Crystal record: Al4Ru5 (I4/mmm)

This crystal was modelled from Ag4Cu5 (I4/mmm) by replacing Cu by Ru, then replacing Ag by Al.

How was it computed?
r2SCAN: meta-GGA DFT (VASP), gave the structure
PET-OMat-S: machine-learned potential, relaxed for itself

Computing times, on virtual CPUs of a shared Intel Xeon server
Method | k-points | One run
r2SCAN (VASP) | 11×11×11 | 4.4 min on 4 CPUs
mBEEF (VASP) | 11×11×11 | 3.2 min on 4 CPUs
PET-OMat-S | n/a | under 1 s on 1 CPU
One run is the wall time to compute the 9-atom cell from scratch, at fixed geometry with those k-points, plus any analysis of its bands, orbitals and charges, which differs between methods.

The density of states is a broadened average over interpolated bands, and can be 20% or more from the value at the Fermi level itself.

Where are the atoms?
The crystal is tetragonal, I4/mmm (No. 139), with a = 2.751 Å, c = 34.081 Å. Its sites are Ru 2a (0, 0, 0), 4e (0, 0, 0.1073), 4e (0, 0, 0.4446); Al 4e (0, 0, 0.2201), 4e (0, 0, 0.3420).

What is known of its stability?
At 0 K, PET-OMat-S finds no imaginary vibration in a supercell of 36 atoms.

What does the calculation predict?
Formation energy (eV/atom): r2SCAN gives −0.080, PET-OMat-S gives −0.049
Volume per atom (Å³): r2SCAN gives 14.33, PET-OMat-S gives 14.63
Bulk modulus (GPa): PET-OMat-S gives 150
Density of states at E_F (states/eV per atom): r2SCAN gives 0.69

It has no band gap in r2SCAN, and the states at the Fermi level are mainly Ru d.